Relaxed structures: RbIn4I5

In RbIn4I5, every Rb atom was replaced by K or Cs. Each began in the structure of RbIn4I5, and the atoms and the lattice relaxed within its symmetry.

RbIn4I5 (I4/m), relaxed in r2SCAN (our DFT code):
{"group": "I4/m", "cell": {"a": 11.175, "c": 7.073}, "sites": [["I", "2b", 0, 0, 0.5], ["I", "8h", 0.0997, 0.6893, 0], ["In", "8h", 0.1026, 0.6998, 0.5], ["Rb", "2a", 0, 0, 0]]}

KIn4I5 (I4/m), relaxed in PBEsol (our DFT code):
{"group": "I4/m", "cell": {"a": 10.837, "c": 6.851}, "sites": [["I", "2b", 0, 0, 0.5], ["I", "8h", 0.0998, 0.6958, 0], ["In", "8h", 0.1037, 0.7009, 0.5], ["K", "2a", 0, 0, 0]]}

KIn4I5 (I4/m), relaxed in r2SCAN+rVV10 (our DFT code):
{"group": "I4/m", "cell": {"a": 10.935, "c": 6.915}, "sites": [["I", "2b", 0, 0, 0.5], ["I", "8h", 0.0999, 0.6992, 0], ["In", "8h", 0.1025, 0.7004, 0.5], ["K", "2a", 0, 0, 0]]}

KIn4I5 (I4/m), relaxed in LDA (CP2K):
{"group": "I4/m", "cell": {"a": 10.667, "c": 6.746}, "sites": [["I", "2b", 0, 0, 0.5], ["I", "8h", 0.0997, 0.6979, 0], ["In", "8h", 0.1035, 0.7009, 0.5], ["K", "2a", 0, 0, 0]]}

CsIn4I5 (I4/m), relaxed in PBEsol (our DFT code):
{"group": "I4/m", "cell": {"a": 11.025, "c": 7.014}, "sites": [["Cs", "2a", 0, 0, 0], ["I", "2b", 0, 0, 0.5], ["I", "8h", 0.1011, 0.6795, 0], ["In", "8h", 0.1053, 0.6999, 0.5]]}

CsIn4I5 (I4/m), relaxed in r2SCAN+rVV10 (our DFT code):
{"group": "I4/m", "cell": {"a": 11.138, "c": 7.093}, "sites": [["Cs", "2a", 0, 0, 0], ["I", "2b", 0, 0, 0.5], ["I", "8h", 0.0998, 0.6788, 0], ["In", "8h", 0.1048, 0.6997, 0.5]]}

CsIn4I5 (I4/m), relaxed in LDA (CP2K):
{"group": "I4/m", "cell": {"a": 10.863, "c": 6.919}, "sites": [["Cs", "2a", 0, 0, 0], ["I", "2b", 0, 0, 0.5], ["I", "8h", 0.1016, 0.6798, 0], ["In", "8h", 0.1072, 0.701, 0.5]]}
